Relaxed structures: RbCrSe2

In RbCrSe2, a fraction x of the Se atoms was replaced by S. Every composition used one cell of 12 atoms with 6 of these sites, and the atoms and the lattice relaxed.

RbCrSe2 (R3m), spin-polarized, relaxed in HISS:
{"group": "R3m", "cell": {"a": 3.839, "c": 23.216}, "sites": [["Cr", "3a", 0, 0, 0.1681], ["Rb", "3a", 0, 0, 0], ["Se", "3a", 0, 0, 0.5586], ["Se", "3a", 0, 0, 0.7773]]}

Rb3Cr3Se5S (Cm), spin-polarized, relaxed in PBEsol:
{"group": "Cm", "cell": {"a": 6.54, "b": 11.327, "c": 7.862, "beta": 106.1}, "sites": [["Cr", "2a", 0.4893, 0, 0.4913], ["Cr", "4b", 0.0011, 0.1631, 0.4914], ["Rb", "2a", 0.1767, 0.5, 0.0046], ["Rb", "4b", 0.1639, 0.1618, 0.0044], ["S", "2a", 0.1118, 0, 0.3354], ["Se", "2a", 0.3844, 0.5, 0.6639], ["Se", "4b", 0.1074, 0.3332, 0.322], ["Se", "4b", 0.3906, 0.1684, 0.6666]]}

Rb3Cr3Se5S (Cm), spin-polarized, relaxed in r2SCAN:
{"group": "Cm", "cell": {"a": 6.615, "b": 11.457, "c": 8.011, "beta": 105.98}, "sites": [["Cr", "2a", 0.4902, 0, 0.4922], ["Cr", "4b", 0.001, 0.1634, 0.4922], ["Rb", "2a", 0.1767, 0.5, 0.0037], ["Rb", "4b", 0.1635, 0.1618, 0.0036], ["S", "2a", 0.1112, 0, 0.3334], ["Se", "2a", 0.3857, 0.5, 0.6655], ["Se", "4b", 0.1068, 0.3332, 0.3204], ["Se", "4b", 0.3908, 0.168, 0.6684]]}

Rb3Cr3Se2S4 (P1), spin-polarized, relaxed in PBEsol:
12
Lattice="5.5283 3.1938 0 -5.5261 3.1899 -0.0024 0.0008 -2.1306 7.4134" pbc="T T T"
Rb 1.854 3.249 0.014
Rb 0.051 6.348 0.016
Se -0.019 2.139 2.371
S -3.665 2.135 2.469
S 3.687 2.108 2.452
Cr -1.878 0.993 3.668
Cr 1.844 1.064 3.668
Cr 0.039 4.325 3.667
S 0.001 0.018 4.899
S 1.826 3.181 4.881
Se -1.821 3.182 4.98
Rb -1.901 1.034 7.406

Rb3Cr3Se2S4 (P1), spin-polarized, relaxed in r2SCAN:
12
Lattice="5.59 3.229 0.0002 -5.5882 3.2259 -0.002 0.0008 -2.1538 7.5618" pbc="T T T"
Rb 1.873 3.287 0.007
Rb 0.053 6.419 0.008
Se -0.015 2.16 2.408
S 3.728 2.136 2.488
S -3.711 2.158 2.506
Cr -1.896 1.009 3.745
Cr 1.864 1.076 3.746
Cr 0.037 4.368 3.745
S 0.001 0.014 5.013
S 1.851 3.218 4.994
Se -1.846 3.219 5.092
Rb -1.922 1.046 7.553

Rb3Cr3Se2S4 (P1), spin-polarized, relaxed in HISS:
12
Lattice="5.5717 3.2186 0.0002 -5.5699 3.2155 -0.0022 0.001 -2.147 7.542" pbc="T T T"
Rb 1.866 3.275 0.006
Rb 0.051 6.4 0.006
Se -0.015 2.153 2.4
S 3.716 2.129 2.48
S -3.698 2.151 2.496
Cr -1.89 1.007 3.737
Cr 1.858 1.072 3.738
Cr 0.036 4.353 3.737
S 0.001 0.014 5.001
S 1.845 3.208 4.984
Se -1.84 3.208 5.079
Rb -1.913 1.043 7.533

Rb3Cr3SeS5 (Cm), spin-polarized, relaxed in PBEsol:
{"group": "Cm", "cell": {"a": 6.33, "b": 10.965, "c": 7.647, "beta": 106.04}, "sites": [["Cr", "2a", 0.3433, 0.5, 0.5087], ["Cr", "4b", 0.3326, 0.1699, 0.5088], ["Rb", "2a", 0.1748, 0.5, 0.9967], ["Rb", "4b", 0.1603, 0.1712, 0.9938], ["S", "2a", 0.2278, 0, 0.6741], ["S", "4b", 0.2221, 0.335, 0.6709], ["S", "4b", 0.4471, 0.3333, 0.3412], ["Se", "2a", 0.4419, 0, 0.3269]]}

Rb3Cr3SeS5 (Cm), spin-polarized, relaxed in r2SCAN:
{"group": "Cm", "cell": {"a": 6.401, "b": 11.087, "c": 7.797, "beta": 105.9}, "sites": [["Cr", "2a", 0.3426, 0.5, 0.5078], ["Cr", "4b", 0.3326, 0.1697, 0.5078], ["Rb", "2a", 0.1752, 0.5, 0.9971], ["Rb", "4b", 0.1605, 0.1714, 0.9951], ["S", "2a", 0.2277, 0, 0.6758], ["S", "4b", 0.2229, 0.3347, 0.6725], ["S", "4b", 0.4465, 0.3333, 0.3393], ["Se", "2a", 0.4415, 0, 0.3255]]}

RbCrS2 (R3m), spin-polarized, relaxed in PBEsol:
{"group": "R3m", "cell": {"a": 3.624, "c": 21.896}, "sites": [["Cr", "3a", 0, 0, 0.1684], ["Rb", "3a", 0, 0, 0.9996], ["S", "3a", 0, 0, 0.5571], ["S", "3a", 0, 0, 0.7789]]}

RbCrS2 (R3m), spin-polarized, relaxed in r2SCAN:
{"group": "R3m", "cell": {"a": 3.664, "c": 22.349}, "sites": [["Cr", "3a", 0, 0, 0.1682], ["Rb", "3a", 0, 0, 0.9998], ["S", "3a", 0, 0, 0.5577], ["S", "3a", 0, 0, 0.7783]]}

RbCrS2 (R3m), spin-polarized, relaxed in HISS:
{"group": "R3m", "cell": {"a": 3.652, "c": 22.284}, "sites": [["Cr", "3a", 0, 0, 0.1681], ["Rb", "3a", 0, 0, 0.9999], ["S", "3a", 0, 0, 0.5578], ["S", "3a", 0, 0, 0.7782]]}
